Relaxed structures: SiC

In SiC, one C atom in 24 (site 3 of 3) was replaced by B or N. All runs used one cell of 48 atoms, in which the atoms and the lattice relaxed.

B substituting for C (site 3 of 3) in SiC (P63mc), 1 in 24, relaxed in PBE (Quantum ESPRESSO):
{"group": "P3m1", "cell": {"a": 6.199, "c": 15.262}, "sites": [["B", "1a", 0, 0, 0.5439], ["C", "1a", 0, 0, 0.208], ["C", "1b", "1/3", "2/3", 0.0415], ["C", "1b", "1/3", "2/3", 0.7082], ["C", "1c", "2/3", "1/3", 0.3734], ["C", "1c", "2/3", "1/3", 0.8768], ["C", "3d", 0.1668, 0.3336, 0.875], ["C", "3d", 0.1682, 0.3363, 0.3724], ["C", "3d", 0.3328, 0.1664, 0.0417], ["C", "3d", 0.3366, 0.1683, 0.7106], ["C", "3d", 0.5002, 0.0004, 0.2069], ["C", "3d", 0.5005, 0.0011, 0.5417], ["Si", "1a", 0, 0, 0.3327], ["Si", "1a", 0, 0, 0.6709], ["Si", "1b", "1/3", "2/3", 0.1658], ["Si", "1b", "1/3", "2/3", 0.8333], ["Si", "1c", "2/3", "1/3", 0.0007], ["Si", "1c", "2/3", "1/3", 0.4987], ["Si", "3d", 0.1667, 0.3335, 0.9998], ["Si", "3d", 0.1697, 0.3395, 0.4969], ["Si", "3d", 0.3328, 0.1664, 0.1659], ["Si", "3d", 0.3351, 0.1675, 0.8345], ["Si", "3d", 0.5001, 0.0002, 0.331], ["Si", "3d", 0.5003, 0.0006, 0.6673]]}

N substituting for C (site 3 of 3) in SiC (P63mc), 1 in 24, spin-polarized, relaxed in PBE (Quantum ESPRESSO):
{"group": "P3m1", "cell": {"a": 6.18, "c": 15.152}, "sites": [["C", "1a", 0, 0, 0.2078], ["C", "1b", "1/3", "2/3", 0.0415], ["C", "1b", "1/3", "2/3", 0.7078], ["C", "1c", "2/3", "1/3", 0.3751], ["C", "1c", "2/3", "1/3", 0.8733], ["C", "3d", 0.0001, 0.5001, 0.2084], ["C", "3d", 0.1658, 0.3317, 0.3754], ["C", "3d", 0.1667, 0.3334, 0.8741], ["C", "3d", 0.3322, 0.1661, 0.7068], ["C", "3d", 0.3336, 0.1668, 0.0414], ["C", "3d", 0.5005, 0.0009, 0.542], ["N", "1a", 0, 0, 0.5417], ["Si", "1a", 0, 0, 0.3321], ["Si", "1a", 0, 0, 0.6681], ["Si", "1b", "1/3", "2/3", 0.1666], ["Si", "1b", "1/3", "2/3", 0.8329], ["Si", "1c", "2/3", "1/3", 0.5001], ["Si", "1c", "2/3", "1/3", 0.9993], ["Si", "3d", 0.0001, 0.5001, 0.667], ["Si", "3d", 0.1667, 0.3334, 0.9997], ["Si", "3d", 0.1701, 0.3403, 0.4993], ["Si", "3d", 0.3323, 0.1661, 0.8327], ["Si", "3d", 0.3337, 0.1668, 0.1664], ["Si", "3d", 0.5004, 0.0008, 0.333]]}
